Relaxed structures: MgCdZnO3

In MgCdZnO3, every Zn atom was replaced by Ni, Cu or Hg. Each began in the structure of MgCdZnO3, and the atoms and the lattice relaxed within its symmetry.

MgCdZnO3 (Cmc21), relaxed in PBEsol (VASP):
{"group": "Cmc2_1", "cell": {"a": 3.366, "b": 17.944, "c": 5.2}, "sites": [["Cd", "4a", 0, 0.2154, 0.5188], ["Mg", "4a", 0, 0.1029, 0.0068], ["O", "4a", 0, 0.0974, 0.6239], ["O", "4a", 0, 0.2095, 0.0872], ["O", "4a", 0, 0.4451, 0.6208], ["Zn", "4a", 0, 0.4502, 0.0016]]}

MgCdNiO3 (Cmc21), held on the lattice of MgCdZnO3, spin-polarized, relaxed in PBEsol (VASP):
{"group": "Cmc2_1", "cell": {"a": 3.366, "b": 17.944, "c": 5.2}, "sites": [["Cd", "4a", 0, 0.2139, 0.5117], ["Mg", "4a", 0, 0.1009, 0.0079], ["Ni", "4a", 0, 0.4514, 0.0088], ["O", "4a", 0, 0.0928, 0.6186], ["O", "4a", 0, 0.2091, 0.0771], ["O", "4a", 0, 0.4458, 0.635]]}
